Crystal record: MoReS2TeSe (Pm)

MoReS2TeSe was modelled from MoReS2Se2 (Cm; itself made from MoS2 by substitution) by making a 1 + 1 superlattice of Se and Te (100) planes ({0001} on the underlying hexagonal axes).

PBE+D3(BJ): plane-wave DFT (VASP), gave the structure

Computing times, on virtual CPUs of a shared server
Method | k-points | One run
PBE+D3(BJ) (VASP) | 9×5×3 | not given
r2SCAN (GPAW) | 9×5×3 | 5.3 min on 8 CPUs
One run is the wall time to compute the 12-atom cell from scratch, at fixed geometry with those k-points, plus any analysis of its bands, orbitals and charges, which differs between methods.

The density of states is a broadened average over interpolated bands, and can be 20% or more from the value at the Fermi level itself. The formation energy's elemental references include the S8 molecule. The k-mesh alone can make changes of about 3% in the density of states, so its trend here is hardly resolved.

The crystal is monoclinic, Pm (No. 6), with a = 5.647 Å, b = 3.225 Å, c = 12.706 Å, β = 98.7°. Its sites are S 1a (0.629, 0, 0.8852), 1b (0.622, 1/2, 0.3681), 1b (0.123, 1/2, 0.8737), 1a (0.116, 0, 0.3579); Te 1b (0.714, 1/2, 0.6361), 1a (0.216, 0, 0.6439); Se 1a (0.712, 0, 0.1306), 1b (0.215, 1/2, 0.1407); Mo 1a (0.021, 0, 0.9993), 1b (0.010, 1/2, 0.4817); Re 1b (0.479, 1/2, 0.9988), 1a (0.475, 0, 0.4799).

Property | PBE+D3(BJ)
Formation energy (eV/atom) | −0.447
Volume per atom (Å³) | 19.06
Density of states within 0.4 eV of E_F (states/eV per atom) | 0.42

It has no band gap in PBE+D3(BJ), and the states at the Fermi level are mainly Re d and Mo d.